Computed properties of Cd2Mg3S2Te3 (R3m)

This crystal was built from Cd2Hg3S2Te3 (R3m; itself made from HgTe by substitution) by replacing Hg by Mg.

Method
We optimised the atoms and lattice with plane-wave r2SCAN in our DFT code, keeping the symmetry. We then ran the hybrid HSE06 (VASP) on the result. For comparison we relaxed it with PBEsol (our DFT code).

Computing times, on virtual CPUs of a shared AMD EPYC server
Method | k-points | One run
r2SCAN (our DFT code) | 6×6×6 | 1.7 min on 1 CPU
PBEsol (our DFT code) | 6×6×6 | 65 s on 1 CPU
r2SCAN+rVV10 (our DFT code) | 6×6×6 | 64 s on 1 CPU
HLE17 (VASP) | 6×6×6 | not given
PBE0 (VASP) | 4×4×4 | not given
HSE06 (VASP) | 4×4×4 | not given
One run is the wall time to compute the 10-atom cell from scratch, at fixed geometry with those k-points, plus any analysis of its bands, orbitals and charges, which differs between methods.

Spin-orbit coupling is left out of the properties listed below, though the crystal holds Te. The formation energy's elemental references include the S8 molecule.

Structure
data_Cd2Mg3S2Te3
_symmetry_space_group_name_H-M 'R3m'
_symmetry_Int_Tables_number 160
_cell_length_a 4.382
_cell_length_b 4.382
_cell_length_c 54.106
_cell_angle_alpha 90
_cell_angle_beta 90
_cell_angle_gamma 120
loop_
_atom_site_label
_atom_site_fract_x
_atom_site_fract_y
_atom_site_fract_z
S1 0 0 0.0548
S2 0 0 0.4483
Cd1 0 0 0.0079
Cd2 0 0 0.4011
Te1 0 0 0.8443
Te2 0 0 0.2488
Te3 0 0 0.6533
Mg1 0 0 0.7926
Mg2 0 0 0.1972
Mg3 0 0 0.6017

Properties
Band gap (eV): r2SCAN gives 1.09, HSE06 gives 1.49, PBEsol gives 0.63
Formation energy (eV/atom): r2SCAN gives −0.962, PBEsol gives −0.752
Volume per atom (Å³): r2SCAN gives 29.99, PBEsol gives 29.42
Harmonic-mean electron mass (m_e): r2SCAN gives 0.246, PBEsol gives 0.185

In r2SCAN the gap is direct; the valence edge is mainly Te p. PBE0 typically makes a semiconductor's gap 0.5 eV too wide. The hybrid PBE0 in the program VASP disagrees on the band gap, giving 2.16 eV.

Stability
At 0 K, r2SCAN finds no imaginary vibration at the zone centre, though PBEsol finds a vibration that is very soft or unstable.